Computed properties of CsLi2SbBr6 (R-3)

This crystal was built from CsLi2BiBr6 (R-3) by replacing Bi by Sb.

Method
Structure relaxed by r2SCAN in our DFT code. Also run on that structure: the hybrid HSE06 (VASP). Relaxed separately: PBEsol (our DFT code).

Computing times, on virtual CPUs of a shared AMD EPYC server
Method | k-points | One run
r2SCAN (our DFT code) | 5×5×5 | 68 s on 1 CPU
PBEsol (our DFT code) | 5×5×5 | 32 s on 1 CPU
r2SCAN+D3(BJ) (our DFT code) | 5×5×5 | 32 s on 1 CPU
SCAN0 (VASP) | 3×3×3 | not given
HSE06 (VASP) | 3×3×3 | not given
One run is the wall time to compute the 10-atom cell from scratch, at fixed geometry with those k-points, plus any analysis of its bands, orbitals and charges, which differs between methods.

Spin-orbit coupling is left out of the properties listed below, though the crystal holds Sb. The formation energy's elemental references include the Br2 molecule.

Properties
Property | Method and value
Band gap (eV) | r2SCAN gives 3.25, HSE06 gives 3.70, PBEsol gives 2.86
Formation energy (eV/atom) | r2SCAN gives −1.498, PBEsol gives −1.381
Volume per atom (Å³) | r2SCAN gives 36.60, PBEsol gives 35.06
Mean static permittivity | r2SCAN gives 10.5, PBEsol gives 9.5
Bulk modulus (GPa) | PBEsol gives 13
Harmonic-mean electron mass (m_e) | r2SCAN gives 0.894, PBEsol gives 0.707

In r2SCAN the valence edge is mainly Br p; the conduction edge is mainly Sb p and Br p. HLE17 in the program VASP has no result, as it failed a test of convergence.

Stability
At 0 K, r2SCAN finds no imaginary vibration at the zone centre.

Structure
data_CsLi2SbBr6
_symmetry_space_group_name_H-M 'R-3'
_symmetry_Int_Tables_number 148
_cell_length_a 6.952
_cell_length_b 6.952
_cell_length_c 26.237
_cell_angle_alpha 90
_cell_angle_beta 90
_cell_angle_gamma 120
loop_
_atom_site_label
_atom_site_fract_x
_atom_site_fract_y
_atom_site_fract_z
Li1 0 0 0.1688
Br1 0.3306 0.0033 0.2258
Cs1 0 0 0
Sb1 0 0 0.5

Cs has 6 Br at 3.65 Å; Li has 6 Br at 2.73 to 2.82 Å; Sb has 6 Br at 2.82 Å.